Relaxed structures: Ta2O5

The crystal structure of Ta2O5 was changed from Cmmm to Pbam or P2/m. The composition was held, and the atoms and the lattice relaxed within each structure's symmetry.

Ta2O5 (Cmmm), started as Cmmm, relaxed in BEEF-vdW (VASP):
{"group": "Cmmm", "cell": {"a": 3.869, "b": 13.193, "c": 3.893}, "sites": [["O", "2b", 0, 0.5, 0], ["O", "4i", 0, 0.1848, 0], ["O", "4j", 0, 0.3517, 0.5], ["Ta", "4i", 0, 0.3548, 0]]}

Ta2O5 (Pbam), relaxed in HSE06 (our DFT code):
{"group": "Pbam", "cell": {"a": 5.765, "b": 11.966, "c": 3.601}, "sites": [["O", "2b", 0, 0, 0.5], ["O", "4g", 0.2463, 0.8803, 0], ["O", "4h", 0.1087, 0.234, 0.5], ["Ta", "4h", 0.1427, 0.8561, 0.5]]}

Ta2O5 (Pbam), relaxed in r2SCAN (our DFT code):
{"group": "Pbam", "cell": {"a": 5.626, "b": 12.052, "c": 3.562}, "sites": [["O", "2b", 0, 0, 0.5], ["O", "4g", 0.2314, 0.3842, 0], ["O", "4h", 0.1062, 0.2305, 0.5], ["Ta", "4h", 0.1535, 0.8583, 0.5]]}

Ta2O5 (Pbam), relaxed in BEEF-vdW (VASP):
{"group": "Pbam", "cell": {"a": 5.687, "b": 11.959, "c": 3.595}, "sites": [["O", "2b", 0, 0, 0.5], ["O", "4g", 0.2142, 0.3907, 0], ["O", "4h", 0.0738, 0.2359, 0.5], ["Ta", "4h", 0.1734, 0.8612, 0.5]]}
